Relaxed structures: MgSc2S4

The crystal structure of MgSc2S4 was changed from I41/amd to Fd-3m or I-42d. The composition was held, and the atoms and the lattice relaxed within each structure's symmetry.

MgSc2S4 (Fd-3m), started as I41/amd, relaxed in r2SCAN (VASP):
{"group": "Fd-3m", "origin": 2, "cell": {"a": 10.663}, "sites": [["Mg", "8b", 0.125, 0.125, 0.625], ["S", "32e", 0.0075, 0.0075, 0.2425], ["Sc", "16c", 0, 0, 0]]}

MgSc2S4 (Fd-3m), started as I41/amd, relaxed in LDA (GPAW):
{"group": "Fd-3m", "origin": 2, "cell": {"a": 10.474}, "sites": [["Mg", "8b", 0.125, 0.125, 0.625], ["S", "32e", 0.0079, 0.0079, 0.2421], ["Sc", "16c", 0, 0, 0]]}
